ZrRhPdAl (I-4m2)

The starting structure is a calculated one from the Alexandria database (agm005187740).

The geometry is from r2SCAN (our DFT code, 500 eV cutoff) under symmetry constraints. Values from PBEsol (our DFT code) follow a separate relaxation.

Computing times, on virtual CPUs of a shared AMD EPYC server
Method | k-points | One run
r2SCAN (our DFT code) | 13×13×13 | 73 s on 1 CPU
PBEsol (our DFT code) | 13×13×13 | 50 s on 1 CPU
MS1 (VASP) | 13×13×13 | not given
r2SCAN+SOC (our DFT code) | 13×13×13 | 2.5 min on 1 CPU
HSE06 (our DFT code) | 11×11×11 | 40 s on 8 CPUs
RPA@r2SCAN (VASP) | n/a | not given
One run is the wall time to compute the 4-atom cell from scratch, at fixed geometry with those k-points, plus any analysis of its bands, orbitals and charges, which differs between methods. The RPA's time for a cell covers about twenty starts of its program, on the primitive cell and several k-meshes, which count as one run.

The plasma energy is the unscreened one, from the bands' slopes on the Fermi surface, which was sampled on a fine grid of its own, and not on the k-mesh. It is not the plasmon's energy, which is shifted by transitions between bands. Among metals that have been measured, Drude fits to optical data mostly come within 10% of such values for simple and noble metals. They are up to about 40% lower for transition metals and their compounds, and lower still for strongly correlated ones. The mean over directions is a root mean square. The product ρλ of resistivity and mean free path follows from the Fermi surface alone, which was sampled on a fine grid of its own, and not on the k-mesh. It assumes one mean free path λ for all electrons, and gives neither ρ nor λ by itself. The smaller it is, the less resistivity a thin film's or wire's surfaces add. As a guide to real films it is rough: among metals that have been measured, fits to resistivity against thickness match it for some, and are larger for most, at times tenfold. The mean over directions is a harmonic one, and can be far from the value in any one direction: here the values in the basal plane and along c differ by a factor of up to 1.9.

data_ZrRhPdAl
_symmetry_space_group_name_H-M 'I-4m2'
_symmetry_Int_Tables_number 119
_cell_length_a 4.174
_cell_length_b 4.174
_cell_length_c 7.335
_cell_angle_alpha 90
_cell_angle_beta 90
_cell_angle_gamma 90
loop_
_atom_site_label
_atom_site_fract_x
_atom_site_fract_y
_atom_site_fract_z
Al1 0 0 0.5
Zr1 0 0 0
Rh1 0.5 0 0.25
Pd1 0 0.5 0.25

Property | Method and value
Formation energy (eV/atom) | r2SCAN gives −0.899, PBEsol gives −0.862
Volume per atom (Å³) | r2SCAN gives 15.98, PBEsol gives 15.69
Drude plasma energy (mean over directions), in eV | r2SCAN gives 2.01, PBEsol gives 2.05
Resistivity times mean free path, ρλ (mean over directions), in 10⁻¹⁶ Ω m² | r2SCAN gives 42.8, PBEsol gives 42.4

It has no band gap in r2SCAN. It has none in HSE06 either. The machine-learned potential PET-OMAD-S has no result, as it relaxes the parent to another structure.

At 0 K, r2SCAN finds no imaginary vibration in a supercell of 256 atoms. The RPA's numerical error is about 5 meV per atom in a crystal with a clear gap and 15 in one without, or at times three times that, so it doesn't resolve smaller differences. In RPA@r2SCAN (VASP), at the r2SCAN geometry, this crystal's formation energy from the elements is −0.878 eV/atom.